Sr2NiTeO6 (P4/mcc)

Sr2NiTeO6 was built from Sr2NiTeO6 (I4/m) by rearranging the Ni and Te atoms into a pattern of space group P4/mcc.

PBE: plane-wave DFT, gave the structure
SevenNet-0: machine-learned potential, relaxed for itself
r2SCAN: meta-GGA DFT, at the PBE geometry
HSE06: hybrid DFT, at the PBE geometry

Computing times, on virtual CPUs of a shared Intel Xeon (Granite Rapids) server
Method | k-points | One run
PBE | 6×6×4 | 92 s on 4 CPUs
r2SCAN | 6×6×4 | 3.5 min on 4 CPUs
HSE06 | 3×3×2 | 3.3 min on 8 CPUs
SevenNet-0 | n/a | under 1 s on 1 CPU
One run is the wall time to compute the 20-atom cell from scratch, at fixed geometry with those k-points, plus any analysis of its bands, orbitals and charges, which differs between methods.

A machine-learned potential finds that this structure, once disturbed, distorts and gains at least 15 meV per atom. The density of states is a broadened average over interpolated bands, and can be 20% or more from the value at the Fermi level itself. PBE often misses the gap of magnetic compounds like this one. Bulk Sr2NiTeO6 (P4/mcc order) was computed with parallel spins. At its relaxed geometry under PBE, one antiparallel start ends about 20 meV per magnetic atom lower, so the moment, gap and stability given are not the ground state's.

Tetragonal, P4/mcc (No. 124), with a = 5.633 Å, c = 8.160 Å
O 2a (0, 0, 1/4), 2c (1/2, 1/2, 1/4), 8m (0.304, 0.214, 0)
Ni 2b (0, 0, 0)
Te 2d (1/2, 1/2, 0)
Sr 4f (0, 1/2, 1/4)

Property | Method and value
Formation energy (eV/atom) | PBE gives −1.716
Spin moment per atom (μB) | PBE gives 0.15, r2SCAN gives 0.19, HSE06 gives 0.20
Volume per atom (Å³) | PBE gives 12.94, SevenNet-0 gives 13.06
Density of states within 0.4 eV of E_F (states/eV per atom) | PBE gives 0.27, r2SCAN gives 0.13

It has no band gap in PBE.

A sample of this composition has been made, with a cell that fits C2/m (Bijelić et al., 2020).

At 0 K, SevenNet-0 finds it unstable, with imaginary vibration at the zone centre (down to 68i cm⁻¹). In PBE another ordering, of space group I4/m, lies 87 meV/atom lower.